Magnetic moments of GdRu2Fe2Ge2 (Pnnm)

The starting structure is that of TmFe4Ge2 (Pnnm), with Tm replaced by Gd, and the Fe on one of its sites replaced by Ru.

Method
VASP relaxed the atoms and the lattice in PBE+U, with PBE PAW potentials (Fe_pv, Ge_d, Ru_pv, Gd), a 520 eV cutoff, Gaussian smearing of 0.1 eV, U = 6 eV on Gd f and 4×4×7 k-points along the computed cell's own vectors. The spins are collinear and spin–orbit coupling is left out, so no moment has an orbital part. An atom's moment is the part within a sphere round it, so the atoms' moments needn't add up to the cell's. In a test, such moments on V to Ni lay typically 0.2 to 0.4 μB from measured ordered moments. In a test, a search of spin orders like the one below ended with antiparallel spins for three in four known antiferromagnets, and with parallel ones for seven in eight ferromagnets.

Computing times, on virtual CPUs of a shared Intel Xeon server
Method | k-points | Work | Runs | Total CPU time
PBE+U (VASP) | 4×4×7 | 1 cell of 14 atoms, relaxed | 6 | 45 h
A total includes any relaxation, mostly from another method's geometry, and further runs for band edges, spin states, other properties or references, whose cells and meshes can differ.

The PBE+U formation energy is against the pure elements, each relaxed by the same method, and has no fitted corrections. In a test on known compounds, such values lay typically 0.05 eV per atom from measured enthalpies, and over 0.18 in one case of ten. It doesn't show whether the crystal is stable against other compounds.

Results
Property | Method and value
Net spin moment of the 14-atom cell | PBE+U gives 7.47 μB
Formation energy | PBE+U gives −0.348 eV/atom
Volume | PBE+U gives 15.59 Å³ per atom

In PBE+U the state given has antiparallel spins that don't cancel, and no gap or one of under 0.1 eV. Its spins started with sizes of 3 μB on Fe and 7 μB on Gd. The crystal was first relaxed from a start with the spin of Gd opposed to those of the 3d metals, and two other patterns of signs were then tried at that geometry. The first state is the one given. The nearest other had parallel spins, with a net moment of 20.70 μB for this cell, and lay 29 meV per atom of Fe or Gd above it. An order that wasn't tried may lie lower. The relaxation kept the symmetry of the atoms and their starting spins. Any distortions of under 0.02 Å were then averaged out.

Structure
The crystal is orthorhombic, Pnnm (No. 58), with a = 7.310 Å, b = 7.623 Å, c = 3.918 Å. These and the sites are of the conventional cell, and the computed one has 14 atoms.

Element | Site | Position | Spin moment in PBE+U (μB)
Fe | 4g | 0.0758, 0.3592, 0 | −1.79
Ge | 4g | 0.7741, 0.2111, 0 | 0.06
Ru | 4g | 0.3480, 0.0921, 0 | −0.11
Gd | 2b | 0, 0, 1/2 | 6.95